Relaxed structures: In4SeS

In In4SeS, every In atom was replaced by Ag, Au, Hg or Tl. Each began in the structure of In4SeS, and the atoms and the lattice relaxed within its symmetry.

In4SeS (R-3m), relaxed in PBEsol:
{"group": "R-3m", "cell": {"a": 3.934, "c": 68.084}, "sites": [["In", "6c", 0, 0, 0.1018], ["In", "6c", 0, 0, 0.1824], ["In", "6c", 0, 0, 0.3177], ["In", "6c", 0, 0, 0.4016], ["S", "6c", 0, 0, 0.4615], ["Se", "6c", 0, 0, 0.0408]]}

Ag4SeS (R-3m), unstable to distortion according to a learned potential, relaxed in r2SCAN:
{"group": "R-3m", "cell": {"a": 4.319, "c": 44.721}, "sites": [["Ag", "6c", 0, 0, 0.0971], ["Ag", "6c", 0, 0, 0.184], ["Ag", "6c", 0, 0, 0.3148], ["Ag", "6c", 0, 0, 0.396], ["S", "6c", 0, 0, 0.0391], ["Se", "6c", 0, 0, 0.4582]]}

Au4SeS (R-3m), unstable to distortion according to a learned potential, relaxed in r2SCAN (doubtful: it relaxed to a cell whose proportions differ from the given one's by over 8%):
{"group": "R-3m", "cell": {"a": 3.588, "c": 62.455}, "sites": [["Au", "6c", 0, 0, 0.1004], ["Au", "6c", 0, 0, 0.1806], ["Au", "6c", 0, 0, 0.3191], ["Au", "6c", 0, 0, 0.4042], ["S", "6c", 0, 0, 0.4621], ["Se", "6c", 0, 0, 0.0414]]}

Hg4SeS (R-3m), unstable to distortion according to a learned potential, relaxed in r2SCAN:
{"group": "R-3m", "cell": {"a": 3.982, "c": 62.661}, "sites": [["Hg", "6c", 0, 0, 0.0973], ["Hg", "6c", 0, 0, 0.1814], ["Hg", "6c", 0, 0, 0.3185], ["Hg", "6c", 0, 0, 0.3991], ["S", "6c", 0, 0, 0.0381], ["Se", "6c", 0, 0, 0.4598]]}

Tl4SeS (R-3m), relaxed in r2SCAN:
{"group": "R-3m", "cell": {"a": 4.263, "c": 74.763}, "sites": [["S", "6c", 0, 0, 0.0404], ["Se", "6c", 0, 0, 0.4577], ["Tl", "6c", 0, 0, 0.1009], ["Tl", "6c", 0, 0, 0.1856], ["Tl", "6c", 0, 0, 0.3146], ["Tl", "6c", 0, 0, 0.3957]]}

Hg4SeS (R-3m), held on the lattice of In4SeS, relaxed in PBEsol:
{"group": "R-3m", "cell": {"a": 3.934, "c": 68.102}, "sites": [["Hg", "6c", 0, 0, 0.1019], ["Hg", "6c", 0, 0, 0.182], ["Hg", "6c", 0, 0, 0.3181], ["Hg", "6c", 0, 0, 0.4025], ["S", "6c", 0, 0, 0.4623], ["Se", "6c", 0, 0, 0.04]]}

Hg4SeS (R-3m), held on the lattice of In4SeS, relaxed in r2SCAN (doubtful: this method may have relaxed the cell to another structure than the given one):
{"group": "R-3m", "cell": {"a": 4.032, "c": 67.861}, "sites": [["Hg", "6c", 0, 0, 0.0941], ["Hg", "6c", 0, 0, 0.1854], ["Hg", "6c", 0, 0, 0.3193], ["Hg", "6c", 0, 0, 0.3979], ["S", "6c", 0, 0, 0.4688], ["Se", "6c", 0, 0, 0.0392]]}
